CrGeO4 (Cmmm)

CrGeO4 was built from MnGeO4 (Cmmm; itself made from MnO2 by substitution) by replacing Mn by Cr.

Quantum ESPRESSO relaxed the cell in PBE, with GBRV 1.5 ultrasoft PBE pseudopotentials, cutoffs of 40 Ry for the orbitals and 320 Ry for the density, and Gaussian smearing of 0.1 eV. A copy was also relaxed with the machine-learned potential SevenNet-l3i5.

Computing times, on virtual CPUs of a shared server
Method | k-points | One run
PBE (Quantum ESPRESSO) | 9×9×14 | 1.7 min on 8 CPUs
SevenNet-l3i5 | n/a | under 1 s on 1 CPU
One run is the wall time to compute the 6-atom cell from scratch, at fixed geometry with those k-points, plus any analysis of its bands, orbitals and charges, which differs between methods.

PBE often misses the gap of magnetic compounds like this one. Bulk CrGeO4 was computed with parallel spins. At its relaxed geometry under PBE, one antiparallel start ends about 165 meV per magnetic atom higher, and no other order was tried.

Formation energy (eV/atom): PBE gives −1.721
Spin moment per atom (μB): PBE gives 0.33
Volume per atom (Å³): PBE gives 9.78, SevenNet-l3i5 gives 9.83
Bulk modulus (GPa): SevenNet-l3i5 gives 220

It has no band gap in PBE.

At 0 K, SevenNet-l3i5 finds no imaginary vibration in a supercell of 48 atoms.

The crystal is orthorhombic (Cmmm). Its primitive cell in POSCAR format:
CrGeO4
1.0
3.1756 -3.1793 0
3.1756 3.1793 0
0 0 2.9054
O Cr Ge
4 1 1
Direct
0.6933 0.3067 0
0.1929 0.1929 0.5
0.3067 0.6933 0
0.8071 0.8071 0.5
0 0 0
0.5 0.5 0.5

Cr has 6 O at 1.90 to 1.95 Å; Ge has 6 O at 1.90 to 1.95 Å.